Relaxed structures: Ta7Ge

In Ta7Ge, a fraction x of the Ge atoms was replaced by Si. Every composition used one cell of 16 atoms with 2 of these sites, and the atoms and the lattice relaxed.

Ta7Ge (Fmmm), relaxed in r2SCAN (VASP):
{"group": "Fmmm", "cell": {"a": 6.577, "b": 6.581, "c": 13.148}, "sites": [["Ge", "4b", 0, 0, 0.5], ["Ta", "4a", 0, 0, 0], ["Ta", "8i", 0, 0, 0.2468], ["Ta", "16j", 0.25, 0.25, 0.1261]]}

Ta7Ge (Fmmm), relaxed in PBEsol (GPAW):
{"group": "Fmmm", "cell": {"a": 6.533, "b": 6.534, "c": 13.044}, "sites": [["Ge", "4b", 0, 0, 0.5], ["Ta", "4a", 0, 0, 0], ["Ta", "8i", 0, 0, 0.2476], ["Ta", "16j", 0.25, 0.25, 0.1263]]}

Ta14SiGe (Cmmm), relaxed in PBEsol (GPAW):
{"group": "Cmmm", "cell": {"a": 6.525, "b": 12.999, "c": 6.524}, "sites": [["Ge", "2b", 0, 0.5, 0], ["Si", "2d", 0, 0, 0.5], ["Ta", "2a", 0, 0, 0], ["Ta", "2c", 0, 0.5, 0.5], ["Ta", "4i", 0, 0.2484, 0], ["Ta", "4j", 0, 0.2516, 0.5], ["Ta", "16r", 0.2485, 0.1255, 0.2514]]}

Ta7Si (started in I4/mmm), relaxed in PBEsol (GPAW):
{"group": "Fmmm", "cell": {"a": 6.511, "b": 6.518, "c": 12.954}, "sites": [["Si", "4b", 0, 0, 0.5], ["Ta", "4a", 0, 0, 0], ["Ta", "8i", 0, 0, 0.2493], ["Ta", "16j", 0.25, 0.25, 0.1247]]}
